Relaxed structures: ScIn2AlN4

A uniaxial stress strained ScIn2AlN4 along [110]. Positive strain is tensile. The atoms and the rest of the lattice relaxed, so that the only stress is the imposed one.

ScIn2AlN4 (P4mm), +0.8% uniaxial strain along [110], relaxed in PBE (VASP):
{"group": "Cmm2", "cell": {"a": 4.539, "b": 4.585, "c": 9.029}, "sites": [["Al", "2a", 0, 0, 0.5032], ["In", "2a", 0, 0, 0.9937], ["In", "2b", 0, 0.5, 0.2602], ["N", "2a", 0, 0, 0.2766], ["N", "2a", 0, 0, 0.7298], ["N", "2b", 0, 0.5, 0.5049], ["N", "2b", 0, 0.5, 0.9986], ["Sc", "2b", 0, 0.5, 0.7331]]}

ScIn2AlN4 (P4mm), +1.6% uniaxial strain along [110], relaxed in PBE (VASP):
{"group": "Cmm2", "cell": {"a": 4.529, "b": 4.622, "c": 9.007}, "sites": [["Al", "2a", 0, 0, 0.5033], ["In", "2a", 0, 0, 0.994], ["In", "2b", 0, 0.5, 0.26], ["N", "2a", 0, 0, 0.2764], ["N", "2a", 0, 0, 0.7297], ["N", "2b", 0, 0.5, 0.5048], ["N", "2b", 0, 0.5, 0.9986], ["Sc", "2b", 0, 0.5, 0.7333]]}

ScIn2AlN4 (P4mm), +2.4% uniaxial strain along [110], relaxed in PBE (VASP):
{"group": "Cmm2", "cell": {"a": 4.521, "b": 4.658, "c": 8.984}, "sites": [["Al", "2a", 0, 0, 0.5033], ["In", "2a", 0, 0, 0.9943], ["In", "2b", 0, 0.5, 0.2599], ["N", "2a", 0, 0, 0.276], ["N", "2a", 0, 0, 0.7298], ["N", "2b", 0, 0.5, 0.5047], ["N", "2b", 0, 0.5, 0.9985], ["Sc", "2b", 0, 0.5, 0.7335]]}

ScIn2AlN4 (P4mm), +2.4% uniaxial strain along [110], other dimensions held, relaxed in PBE (VASP):
{"group": "Cmm2", "cell": {"a": 4.549, "b": 4.658, "c": 9.053}, "sites": [["Al", "2a", 0, 0, 0.5032], ["In", "2a", 0, 0, 0.9935], ["In", "2b", 0, 0.5, 0.2605], ["N", "2a", 0, 0, 0.2774], ["N", "2a", 0, 0, 0.7293], ["N", "2b", 0, 0.5, 0.5049], ["N", "2b", 0, 0.5, 0.9989], ["Sc", "2b", 0, 0.5, 0.7323]]}
